CdWN2 (P63/mmc)

CdWN2 was built from ZnWN2 (P63/mmc) by replacing Zn by Cd.

Method
The geometry is from r2SCAN (our DFT code, 500 eV cutoff) under symmetry constraints. Values from the hybrid HSE06 (our DFT code) and PBEsol (our DFT code) follow a separate relaxation.

Computing times, on virtual CPUs of a shared AMD EPYC server
Method | k-points | One run
r2SCAN (our DFT code) | 15×15×4 | 38 s on 1 CPU
PBEsol (our DFT code) | 15×15×4 | 25 s on 1 CPU
TASK (VASP) | 15×15×4 | not given
r2SCAN+SOC (our DFT code) | 15×15×4 | 78 s on 1 CPU
HSE06 (our DFT code) | 14×14×4 | 30 s on 8 CPUs
RPA@r2SCAN (VASP) | n/a | not given
One run is the wall time to compute the 8-atom cell from scratch, at fixed geometry with those k-points, plus any analysis of its bands, orbitals and charges, which differs between methods. The RPA's time for a cell covers about twenty starts of its program, on the primitive cell and several k-meshes, which count as one run.

HSE06 tends to make a metal's bands too wide and its moments too large, so a GGA is often nearer to measurement. The density of states is a broadened average over interpolated bands, and can be 20% or more from the value at the Fermi level itself.

Structure
The crystal is hexagonal (P63/mmc). Its primitive cell in extended XYZ format, in Å:
8
Lattice="2.9633 0 0 -1.4817 2.5663 0 0 0 11.9057" pbc="T T T"
N 0 1.711 7.676
N 1.482 0.855 4.23
N 1.482 0.855 1.723
N 0 1.711 10.183
Cd 0 0 0
Cd 0 0 5.953
W 0 1.711 2.976
W 1.482 0.855 8.929

Stability
At 0 K, PBEsol finds no imaginary vibration at the zone centre, though the machine-learned potential MACE-MPA-0 finds it unstable, with imaginary vibration at the zone centre (down to 50i cm⁻¹). The RPA's numerical error is about 5 meV per atom in a crystal with a clear gap and 15 in one without, or at times three times that, so it doesn't resolve smaller differences. In RPA@r2SCAN (VASP), at the r2SCAN geometry, this crystal's formation energy from the elements is −0.091 eV/atom.

Properties
Formation energy (eV/atom): r2SCAN gives −0.181, HSE06 gives −0.029, PBEsol gives −0.185
Volume per atom (Å³): r2SCAN gives 11.32, HSE06 gives 11.13, PBEsol gives 11.24
Bulk modulus (GPa): r2SCAN gives 220, HSE06 gives 246, PBEsol gives 208
Density of states at E_F (states/eV per atom): r2SCAN gives 0.09, HSE06 gives 0.05, PBEsol gives 0.12
Shear modulus (GPa): r2SCAN gives 88, HSE06 gives 100, PBEsol gives 76
Debye temperature from elasticity (K): r2SCAN gives 404, HSE06 gives 430, PBEsol gives 376

It has no band gap in r2SCAN, and the states at the Fermi level are mainly W d and N p. It has none in HSE06 either. Local-orbital PBEsol in the program SIESTA disagrees on the formation energy, giving −0.422 eV/atom. The machine-learned potential MACE-MPA-0 disagrees on the volume per atom, giving 12.29 Å³.